Crystal record: KMn7O12 (Im-3)

The starting structure is that of NaMn7O12 (Im-3), with Na replaced by K.

VASP relaxed the atoms and the lattice in PBE+U, with PBE PAW potentials (O, K_sv, Mn_pv), a 520 eV cutoff, Gaussian smearing of 0.05 eV, U = 3.9 eV on Mn d and 4×4×4 k-points along the computed cell's own vectors. r2SCAN was run once at that geometry, with no U, from the same starting spins. The spins are collinear and spin–orbit coupling is left out, so no moment has an orbital part. An atom's moment is the part within a sphere round it, so the atoms' moments needn't add up to the cell's. In a test, such moments on V to Ni lay typically 0.2 to 0.4 μB from measured ordered moments. In a test, a search of spin orders like the one below ended with antiparallel spins for three in four known antiferromagnets, and with parallel ones for seven in eight ferromagnets.

Computing times, on virtual CPUs of a shared server
Method | k-points | Work | Runs | Total CPU time
PBE+U (VASP) | 4×4×4 | 1 cell of 20 atoms, relaxed | 5 | 78 min
r2SCAN (VASP) | 4×4×4 | 1 cell of 20 atoms, fixed geometry | 1 | 15 min
A total includes any relaxation, mostly from another method's geometry, and further runs for band edges, spin states, other properties or references, whose cells and meshes can differ.

In a metal, r2SCAN tends to overstate moments. The PBE+U formation energy is against the pure elements, each relaxed by the same method but with no U on Mn. It includes the fitted corrections of Wang et al. (2021) that the Materials Project uses: −0.687 eV for each O and −1.668 eV for each Mn. In a test on known compounds, such values lay typically 0.05 eV per atom from measured enthalpies, and over 0.18 in one case of ten. It doesn't show whether the crystal is stable against other compounds.

The crystal is cubic (Im-3). Its 20-atom cell in fractional coordinates:
a, b, c = 6.48, 6.48, 6.48 Å; α, β, γ = 109.47°, 109.47°, 109.47°
O 0.8145 0.1302 0.3157
O 0.8145 0.4987 0.6843
O 0.8698 0.6843 0.1855
O 0.5013 0.3157 0.1855
O 0.3157 0.8145 0.1302
O 0.1855 0.8698 0.6843
O 0.6843 0.8145 0.4987
O 0.1855 0.5013 0.3157
O 0.1302 0.3157 0.8145
O 0.3157 0.1855 0.5013
O 0.6843 0.1855 0.8698
O 0.4987 0.6843 0.8145
K 0 0 0
Mn 0.5 0 0
Mn 0 0.5 0
Mn 0 0.5 0.5
Mn 0.5 0.5 0.5
Mn 0 0 0.5
Mn 0.5 0.5 0
Mn 0.5 0 0.5

Spin moments in μB, in the same order of atoms:
PBE+U: −0.11 −0.11 −0.11 −0.11 −0.11 −0.11 −0.11 −0.11 −0.11 −0.11 −0.11 −0.11 0.00 3.68 3.68 3.98 3.68 3.68 3.98 3.98
r2SCAN: −0.01 −0.01 −0.01 −0.01 −0.01 −0.01 −0.01 −0.01 −0.01 −0.01 −0.01 −0.01 0.00 3.45 3.45 3.84 3.45 3.45 3.84 3.84

Net spin moment of the 20-atom cell: PBE+U gives 26.00 μB, r2SCAN gives 25.99 μB
Formation energy: PBE+U gives −1.939 eV/atom
Volume: PBE+U gives 10.47 Å³ per atom

In PBE+U the state given has parallel spins, and no gap or one of under 0.1 eV. Its spins started with sizes of 5 μB on Mn. The crystal was first relaxed from a start with parallel spins, and two other patterns of signs were then tried at that geometry. The first state is the one given. The nearest other had antiparallel spins that don't cancel, with a net moment of 2.00 μB for this cell, and lay 77 meV per atom of Mn above it. An order that wasn't tried may lie lower. The relaxation kept the symmetry of the atoms and their starting spins. Any distortions of under 0.02 Å were then averaged out.